Relaxed structures: MnGeO4

Biaxial strain was applied to MnGeO4 in the (001) plane. Positive strain is tensile. Indices refer to the conventional cell of the ordered crystal (Cmmm). The atoms and the rest of the lattice relaxed, so that the only stress is the imposed one.

MnGeO4 (Cmmm), -1% biaxial strain in the (001) plane, spin-polarized, relaxed in PBE (VASP):
{"group": "Cmmm", "cell": {"a": 6.242, "b": 6.284, "c": 2.91}, "sites": [["Ge", "2a", 0, 0, 0], ["Mn", "2c", 0, 0.5, 0.5], ["O", "4h", 0.1938, 0, 0.5], ["O", "4i", 0, 0.3074, 0]]}

MnGeO4 (Cmmm), +1% biaxial strain in the (001) plane, spin-polarized, relaxed in PBE (VASP):
{"group": "Cmmm", "cell": {"a": 6.368, "b": 6.411, "c": 2.875}, "sites": [["Ge", "2a", 0, 0, 0], ["Mn", "2c", 0, 0.5, 0.5], ["O", "4h", 0.193, 0, 0.5], ["O", "4i", 0, 0.3081, 0]]}

MnGeO4 (Cmmm), +2% biaxial strain in the (001) plane, spin-polarized, relaxed in PBE (VASP):
{"group": "Cmmm", "cell": {"a": 6.431, "b": 6.474, "c": 2.86}, "sites": [["Ge", "2a", 0, 0, 0], ["Mn", "2c", 0, 0.5, 0.5], ["O", "4h", 0.1924, 0, 0.5], ["O", "4i", 0, 0.3086, 0]]}

MnGeO4 (Cmmm), +2% biaxial strain in the (001) plane, other dimensions held, spin-polarized, relaxed in PBE (VASP):
{"group": "Cmmm", "cell": {"a": 6.431, "b": 6.474, "c": 2.892}, "sites": [["Ge", "2a", 0, 0, 0], ["Mn", "2c", 0, 0.5, 0.5], ["O", "4h", 0.192, 0, 0.5], ["O", "4i", 0, 0.3093, 0]]}
